Relaxed structures: ZrTi3Si3Ge

The amount of Sb in strained ZrTi3Si3Ge was varied, by putting it in place of one Si atom (site 2 of 3) in cells of 32 and 16 atoms. In each cell the atoms and the lattice normal to the strained plane relaxed.

ZrTi3Si3Ge (Pm), under +2.4% of biaxial strain in the (001) plane (on the ordered crystal's own axes), relaxed in PBEsol (Quantum ESPRESSO):
{"group": "Pm", "cell": {"a": 5.215, "b": 3.731, "c": 7.042, "beta": 111.51}, "sites": [["Ge", "1b", 0.8676, 0.5, 0.7806], ["Si", "1a", 0.5187, 0, 0.7025], ["Si", "1a", 0.5418, 0, 0.2137], ["Si", "1b", 0.861, 0.5, 0.3011], ["Ti", "1a", 0.9899, 0, 0.5703], ["Ti", "1b", 0.4053, 0.5, 0.4244], ["Ti", "1b", 0.4166, 0.5, 0.9281], ["Zr", "1a", 0.9931, 0, 0.0794]]}

ZrTi3Si3Ge (Pm), under +2.4% of biaxial strain in the (001) plane (on the ordered crystal's own axes), relaxed in r2SCAN (GPAW):
{"group": "Pm", "cell": {"a": 5.215, "b": 3.731, "c": 7.138, "beta": 111.35}, "sites": [["Ge", "1b", 0.8683, 0.5, 0.7809], ["Si", "1a", 0.5185, 0, 0.7025], ["Si", "1a", 0.542, 0, 0.214], ["Si", "1b", 0.8604, 0.5, 0.3006], ["Ti", "1a", 0.9883, 0, 0.569], ["Ti", "1b", 0.4063, 0.5, 0.4252], ["Ti", "1b", 0.418, 0.5, 0.929], ["Zr", "1a", 0.9922, 0, 0.0788]]}

ZrTi3Si3Ge (Pm), under +2.4% of biaxial strain in the (001) plane (on the ordered crystal's own axes), relaxed in LDA (CP2K):
{"group": "Pm", "cell": {"a": 5.215, "b": 3.731, "c": 6.964, "beta": 111.88}, "sites": [["Ge", "1b", 0.8689, 0.5, 0.7805], ["Si", "1a", 0.5168, 0, 0.7022], ["Si", "1a", 0.5414, 0, 0.2134], ["Si", "1b", 0.8623, 0.5, 0.3015], ["Ti", "1a", 0.9903, 0, 0.5716], ["Ti", "1b", 0.4051, 0.5, 0.424], ["Ti", "1b", 0.4157, 0.5, 0.9271], ["Zr", "1a", 0.9934, 0, 0.0796]]}

Sb substituting for Si (site 2 of 3) in ZrTi3Si3Ge (Pm), under +2.4% of biaxial strain in the (001) plane (on the ordered crystal's own axes), 8.33% Sb, relaxed in PBEsol (Quantum ESPRESSO):
32
Lattice="7.4622 0 0 -3.7311 2.6418 6.6196 0 -7.7882 6.6409" pbc="T T T"
Zr 0 -0.221 0.525
Zr 3.731 -0.23 0.491
Si 1.941 -1.389 2.043
Si 5.521 -1.389 2.043
Ti 1.867 1.058 2.817
Ti 5.595 1.058 2.817
Ti 0 -1.48 3.793
Ti 3.731 -1.534 3.809
Si 0 0.948 4.606
Si 3.731 0.897 4.647
Si 3.731 -4.35 4.705
Si 0 -4.342 4.673
Ge 1.851 -2.706 5.175
Ge 5.612 -2.706 5.175
Ti -1.776 -0.199 6.073
Ti 1.776 -0.199 6.073
Ti 1.859 -5.436 6.175
Ti 5.603 -5.436 6.175
Zr 3.731 -2.95 7.112
Zr 0 -2.814 7.157
Sb 3.731 -0.378 8.005
Si 0 -0.288 8.049
Si 0 -5.512 8.054
Si 3.731 -5.536 8.057
Si -1.861 -4.079 8.63
Si 1.861 -4.079 8.63
Ti -1.787 -1.612 9.496
Ti 1.787 -1.612 9.496
Ti 0 -4.094 10.401
Ti 3.731 -4.105 10.395
Ge -1.877 -5.259 11.804
Ge 1.877 -5.259 11.804

Sb substituting for Si (site 2 of 3) in ZrTi3Si3Ge (Pm), under +2.4% of biaxial strain in the (001) plane (on the ordered crystal's own axes), 8.33% Sb, relaxed in LDA (CP2K):
32
Lattice="7.4622 0 0 -3.7311 2.635 6.5222 0 -7.795 6.5539" pbc="T T T"
Zr 0 -0.221 0.519
Zr 3.731 -0.23 0.485
Si 1.941 -1.379 2.019
Si 5.521 -1.379 2.019
Ti 1.866 1.057 2.773
Ti 5.596 1.057 2.773
Ti 0 -1.484 3.748
Ti 3.731 -1.539 3.763
Si 0 0.933 4.54
Si 0 -4.358 4.613
Si 3.731 -4.368 4.636
Si 3.731 0.885 4.576
Ge 1.851 -2.705 5.102
Ge 5.611 -2.705 5.102
Ti -1.776 -0.207 5.985
Ti 1.776 -0.207 5.985
Ti 1.86 -5.445 6.083
Ti 5.602 -5.445 6.083
Zr 3.731 -2.959 7.014
Zr 0 -2.82 7.059
Si 0 -5.522 7.94
Si 3.731 -5.546 7.944
Sb 3.731 -0.385 7.893
Si 0 -0.295 7.935
Si -1.861 -4.084 8.513
Si 1.861 -4.084 8.513
Ti -1.788 -1.624 9.356
Ti 1.788 -1.624 9.356
Ti 0 -4.109 10.266
Ti 3.731 -4.117 10.26
Ge -1.877 -5.266 11.641
Ge 1.877 -5.266 11.641

Sb substituting for Si (site 2 of 3) in ZrTi3Si3Ge (Pm), under +2.4% of biaxial strain in the (001) plane (on the ordered crystal's own axes), 16.7% Sb, relaxed in PBEsol (Quantum ESPRESSO):
16
Lattice="3.7311 -5.215 0.012 3.7311 5.215 -0.012 0 2.6406 6.6995" pbc="T T T"
Zr 3.731 -0.373 0.445
Zr 3.731 4.989 0.521
Sb 3.731 2.183 1.387
Si 3.731 -2.947 1.45
Si 1.932 -1.395 2.074
Si 5.53 -1.395 2.074
Ti 1.765 1.007 2.914
Ti 5.697 1.007 2.914
Ti 3.731 -1.534 3.841
Ti 3.731 3.716 3.819
Si 3.731 0.907 4.644
Si 3.731 6.098 4.759
Ge 1.859 2.521 5.226
Ge 5.603 2.521 5.226
Ti 1.965 -0.207 6.156
Ti 5.497 -0.207 6.156

Sb substituting for Si (site 2 of 3) in ZrTi3Si3Ge (Pm), under +2.4% of biaxial strain in the (001) plane (on the ordered crystal's own axes), 16.7% Sb, relaxed in r2SCAN (GPAW):
16
Lattice="3.7311 -5.215 0.0222 3.7311 5.215 -0.0222 0 2.6277 6.802" pbc="T T T"
Zr 3.731 -0.38 0.449
Zr 3.731 4.986 0.515
Sb 3.731 2.178 1.406
Si 3.731 -2.954 1.481
Si 1.934 -1.399 2.106
Si 5.528 -1.399 2.106
Ti 1.771 1.003 2.969
Ti 5.692 1.003 2.969
Ti 3.731 -1.546 3.897
Ti 3.731 3.706 3.866
Si 3.731 0.896 4.724
Si 3.731 6.091 4.819
Ge 1.86 2.515 5.309
Ge 5.602 2.515 5.309
Ti 1.96 -0.213 6.254
Ti 5.502 -0.213 6.254

Sb substituting for Si (site 2 of 3) in ZrTi3Si3Ge (Pm), under +2.4% of biaxial strain in the (001) plane (on the ordered crystal's own axes), 16.7% Sb, relaxed in LDA (CP2K):
16
Lattice="3.7311 -5.215 0.016 3.7311 5.215 -0.016 0 2.6353 6.5967" pbc="T T T"
Zr 3.731 -0.373 0.441
Zr 3.731 4.99 0.51
Si 3.731 -2.948 1.429
Sb 3.731 2.184 1.366
Si 1.932 -1.388 2.047
Si 5.53 -1.388 2.047
Ti 1.766 1.004 2.863
Ti 5.696 1.004 2.863
Ti 3.731 -1.541 3.791
Ti 3.731 3.713 3.768
Si 3.731 0.887 4.575
Si 3.731 6.088 4.678
Ge 1.86 2.522 5.144
Ge 5.602 2.522 5.144
Ti 1.963 -0.215 6.06
Ti 5.499 -0.215 6.06
